Pb3Sn2S2Te3 (R3m)

The starting structure is that of PbTe (Fm-3m), with 2/5 of the Te replaced by S and 2/5 of the Pb replaced by Sn in one ordered arrangement.

The geometry is from HSE06 (VASP, 450 eV cutoff) under symmetry constraints. Values from r2SCAN (VASP) and the machine-learned potential PET-OMat-S follow a separate relaxation.

Computing times, on virtual CPUs of a shared Intel Xeon server
Method | k-points | One run
HSE06 (VASP) | 4×4×4 | 31 min on 16 CPUs
r2SCAN (VASP) | 7×7×7 | 4.1 min on 4 CPUs
r2SCAN+rVV10 (VASP) | 7×7×7 | 36 min on 4 CPUs
rMGGAC (VASP) | 7×7×7 | 18 min on 8 CPUs
r2SCAN0 (VASP) | 4×4×4 | 22 min on 16 CPUs
PET-OMat-S | n/a | under 1 s on 1 CPU
One run is the wall time to compute the 10-atom cell from scratch, at fixed geometry with those k-points, plus any analysis of its bands, orbitals and charges, which differs between methods. Semilocal runs correct the energies, forces and stresses of HSE06 (VASP) for a coarse k-mesh, and a single run's time leaves them out.

Spin-orbit coupling is left out of the properties listed below, though the crystal holds Pb and Te. The formation energy's elemental references include the S8 molecule. The HSE06 k-mesh is coarse, which can put its gap about 0.05 eV off.

data_Pb3Sn2S2Te3
_symmetry_space_group_name_H-M 'R3m'
_symmetry_Int_Tables_number 160
_cell_length_a 4.402
_cell_length_b 4.402
_cell_length_c 54.317
_cell_angle_alpha 90
_cell_angle_beta 90
_cell_angle_gamma 120
loop_
_atom_site_label
_atom_site_fract_x
_atom_site_fract_y
_atom_site_fract_z
S1 0 0 0.6003
S2 0 0 0.3972
Sn1 0 0 0.2979
Sn2 0 0 0.5016
Te1 0 0 0.9972
Te2 0 0 0.2005
Te3 0 0 0.7982
Pb1 0 0 0.9066
Pb2 0 0 0.0971
Pb3 0 0 0.7034

At 0 K, PET-OMat-S finds a vibration that is very soft or unstable.

Property | Method and value
Band gap (eV) | HSE06 gives 0.60, r2SCAN gives 0.52
Formation energy (eV/atom) | HSE06 gives −0.398, r2SCAN gives −0.452, PET-OMat-S gives −0.403
Volume per atom (Å³) | HSE06 gives 30.38, r2SCAN gives 30.62, PET-OMat-S gives 30.98
Harmonic-mean electron mass (m_e) | r2SCAN gives 0.164

In HSE06 the gap is indirect; the valence edge is mainly Te p and Sn s; the conduction edge is mainly Pb p and Sn p. r2SCAN0 typically makes a semiconductor's gap 0.7 eV too wide. The hybrid r2SCAN0 in the program VASP disagrees on the band gap, giving 1.24 eV. PBEsol in the program VASP disagrees on the band gap, giving 0.04 eV.